Relaxed structures: Pb3S2Se

One point defect at a time was put into Pb3S2Se: Se vacancy; S-on-Se antisite; Pb-on-Se antisite. The perfect cell has 36 atoms. Its lattice was held, and the atoms relaxed.

A neutral S-on-Se antisite in Pb3S2Se (P-3m1), 36-atom cell, relaxed in PBEsol (Quantum ESPRESSO):
{"group": "P31m", "cell": {"a": 7.301, "c": 20.669}, "sites": [["Pb", "1a", 0, 0, 0.3368], ["Pb", "1a", 0, 0, 0.826], ["Pb", "2b", "1/3", "2/3", 0.3361], ["Pb", "2b", "1/3", "2/3", 0.8258], ["Pb", "3c", 0, 0.3266, 0.0018], ["Pb", "3c", 0, 0.3335, 0.4996], ["Pb", "3c", 0, 0.6665, 0.6629], ["Pb", "3c", 0, 0.673, 0.1733], ["S", "1a", 0, 0, 0.0877], ["S", "1a", 0, 0, 0.5814], ["S", "2b", "1/3", "2/3", 0.5815], ["S", "3c", 0, 0.3322, 0.7447], ["S", "3c", 0, 0.3363, 0.2547], ["S", "3c", 0, 0.6679, 0.418], ["Se", "2b", "1/3", "2/3", 0.0873], ["Se", "3c", 0, 0.6636, 0.914]]}

A neutral Pb-on-Se antisite in Pb3S2Se (P-3m1), 36-atom cell, relaxed in PBEsol (Quantum ESPRESSO):
{"group": "P31m", "cell": {"a": 7.301, "c": 20.669}, "sites": [["Pb", "1a", 0, 0, 0.0859], ["Pb", "1a", 0, 0, 0.3394], ["Pb", "1a", 0, 0, 0.8232], ["Pb", "2b", "1/3", "2/3", 0.3397], ["Pb", "2b", "1/3", "2/3", 0.8228], ["Pb", "3c", 0, 0.3337, 0.5007], ["Pb", "3c", 0, 0.3415, 0.9973], ["Pb", "3c", 0, 0.663, 0.1789], ["Pb", "3c", 0, 0.6664, 0.662], ["S", "1a", 0, 0, 0.5812], ["S", "2b", "1/3", "2/3", 0.5811], ["S", "3c", 0, 0.3311, 0.7423], ["S", "3c", 0, 0.3371, 0.2587], ["S", "3c", 0, 0.6677, 0.4199], ["Se", "2b", "1/3", "2/3", 0.0876], ["Se", "3c", 0, 0.6641, 0.9095]]}
